Tetragonal V4Ni3P8 from first principles

The starting structure is that of Zr4Ni3As8 (P-4m2), with Zr replaced by V, and As replaced by P.

Method
VASP relaxed the atoms and the lattice in PBE, with PBE PAW potentials (P, V_pv, Ni_pv), a 520 eV cutoff, Gaussian smearing of 0.1 eV and 8×8×2 k-points along the computed cell's own vectors. The spins are collinear and spin–orbit coupling is left out, so no moment has an orbital part. An atom's moment is the part within a sphere round it, so the atoms' moments needn't add up to the cell's.

Computing times, on virtual CPUs of a shared server
Method | k-points | Work | Runs | Total CPU time
PBE (VASP) | 8×8×2 | 1 cell of 15 atoms, relaxed | 5 | 1.9 h
A total includes any relaxation, mostly from another method's geometry, and further runs for band edges, spin states, other properties or references, whose cells and meshes can differ.

The PBE formation energy is against the pure elements, each relaxed by the same method, and has no fitted corrections. In a test on known compounds, such values lay typically 0.05 eV per atom from measured enthalpies, and over 0.18 in one case of ten. It doesn't show whether the crystal is stable against other compounds.

Structure
The crystal is tetragonal (P-4m2). Its 15-atom cell in JSON:
{"lattice_angstrom": [[3.4245, 0.0, 0.0], [0.0, 3.4245, 0.0], [0.0, 0.0, 16.3895]], "species": ["P", "P", "P", "P", "P", "P", "P", "P", "V", "V", "V", "V", "Ni", "Ni", "Ni"], "fractional": [[0.5, 0.0, 0.9179], [0.5, 0.0, 0.4099], [0.0, 0.5, 0.0821], [0.0, 0.5, 0.5901], [0.5, 0.5, 0.7542], [0.5, 0.5, 0.2458], [0.0, 0.0, 0.7545], [0.0, 0.0, 0.2455], [0.5, 0.0, 0.1395], [0.5, 0.0, 0.6475], [0.0, 0.5, 0.8605], [0.0, 0.5, 0.3525], [0.5, 0.5, 0.5], [0.0, 0.0, 0.0], [0.0, 0.0, 0.5]]}

Spin moments in μB, in the same order of atoms:
PBE: 0.00 0.00 0.00 0.00 0.00 0.00 0.00 0.00 0.00 0.00 0.00 0.00 0.00 0.00 0.00

Results
Net spin moment of the 15-atom cell: PBE gives 0.00 μB
Formation energy: PBE gives −0.486 eV/atom
Volume: PBE gives 12.81 Å³ per atom

In PBE the state given has no atom with a moment of 0.1 μB or more, and no gap or one of under 0.1 eV. Its spins started with sizes of 2.5 μB on V and 1.5 μB on Ni. The crystal was first relaxed from a start with parallel spins, and two other patterns of signs were then tried at that geometry. Both ended with much the same moments as the first. An order that wasn't tried may lie lower. The relaxation kept the symmetry of the atoms and their starting spins. Any distortions of under 0.02 Å were then averaged out.